Relaxed structures: Ti3Sn

In Ti3Sn, one Sn atom in 8 was replaced by Er or Lu. All runs used one cell of 32 atoms, in which the atoms and the lattice relaxed.

Ti3Sn (Pm-3m), relaxed in PBEsol+SOC (our DFT code):
{"group": "Pm-3m", "cell": {"a": 4.112}, "sites": [["Sn", "1a", 0, 0, 0], ["Ti", "3c", 0, 0.5, 0.5]]}

Ti3Sn (Pm-3m), relaxed in BEEF-vdW (VASP):
{"group": "Pm-3m", "cell": {"a": 4.168}, "sites": [["Sn", "1a", 0, 0, 0], ["Ti", "3c", 0, 0.5, 0.5]]}

Lu substituting for Sn in Ti3Sn (Pm-3m), 1 in 8, relaxed in r2SCAN (our DFT code):
{"group": "Pm-3m", "cell": {"a": 8.332}, "sites": [["Lu", "1a", 0, 0, 0], ["Sn", "1b", 0.5, 0.5, 0.5], ["Sn", "3c", 0, 0.5, 0.5], ["Sn", "3d", 0, 0, 0.5], ["Ti", "12i", 0, 0.2519, 0.2519], ["Ti", "12j", 0.2509, 0.2509, 0.5]]}

Lu substituting for Sn in Ti3Sn (Pm-3m), 1 in 8, relaxed in PBEsol (VASP):
{"group": "Pm-3m", "cell": {"a": 8.243}, "sites": [["Lu", "1a", 0, 0, 0], ["Sn", "1b", 0.5, 0.5, 0.5], ["Sn", "3c", 0, 0.5, 0.5], ["Sn", "3d", 0, 0, 0.5], ["Ti", "12i", 0, 0.2521, 0.2521], ["Ti", "12j", 0.2512, 0.2512, 0.5]]}

Lu substituting for Sn in Ti3Sn (Pm-3m), 1 in 8, relaxed in PBEsol+SOC (our DFT code):
{"group": "Pm-3m", "cell": {"a": 8.243}, "sites": [["Lu", "1a", 0, 0, 0], ["Sn", "1b", 0.5, 0.5, 0.5], ["Sn", "3c", 0, 0.5, 0.5], ["Sn", "3d", 0, 0, 0.5], ["Ti", "12i", 0, 0.2517, 0.2517], ["Ti", "12j", 0.2509, 0.2509, 0.5]]}

Lu substituting for Sn in Ti3Sn (Pm-3m), 1 in 8, relaxed in BEEF-vdW (VASP):
{"group": "Pm-3m", "cell": {"a": 8.36}, "sites": [["Lu", "1a", 0, 0, 0], ["Sn", "1b", 0.5, 0.5, 0.5], ["Sn", "3c", 0, 0.5, 0.5], ["Sn", "3d", 0, 0, 0.5], ["Ti", "12i", 0, 0.2525, 0.2525], ["Ti", "12j", 0.2513, 0.2513, 0.5]]}

Lu substituting for Sn in Ti3Sn (Pm-3m), 1 in 8, relaxed in r2SCAN+SOC (our DFT code):
{"group": "Pm-3m", "cell": {"a": 8.33}, "sites": [["Lu", "1a", 0, 0, 0], ["Sn", "1b", 0.5, 0.5, 0.5], ["Sn", "3c", 0, 0.5, 0.5], ["Sn", "3d", 0, 0, 0.5], ["Ti", "12i", 0, 0.2519, 0.2519], ["Ti", "12j", 0.2508, 0.2508, 0.5]]}

Lu substituting for Sn in Ti3Sn (Pm-3m), 1 in 8, relaxed in HSE06 (our DFT code):
{"group": "Pm-3m", "cell": {"a": 8.32}, "sites": [["Lu", "1a", 0, 0, 0], ["Sn", "1b", 0.5, 0.5, 0.5], ["Sn", "3c", 0, 0.5, 0.5], ["Sn", "3d", 0, 0, 0.5], ["Ti", "12i", 0, 0.2532, 0.2532], ["Ti", "12j", 0.2509, 0.2509, 0.5]]}
